Relaxed structures: WMo3

In WMo3, every W atom was replaced by Al or Ta. Each began in the structure of WMo3, and the atoms and the lattice relaxed within its symmetry.

AlMo3 (P4/mmm), relaxed in PBE (VASP):
{"group": "P4/mmm", "cell": {"a": 3.282, "c": 5.781}, "sites": [["Al", "1d", 0.5, 0.5, 0.5], ["Mo", "1c", 0.5, 0.5, 0], ["Mo", "2g", 0, 0, 0.2532]]}

AlMo3 (P4/mmm), relaxed in r2SCAN (our DFT code):
{"group": "P4/mmm", "cell": {"a": 3.277, "c": 5.743}, "sites": [["Al", "1d", 0.5, 0.5, 0.5], ["Mo", "1c", 0.5, 0.5, 0], ["Mo", "2g", 0, 0, 0.2548]]}
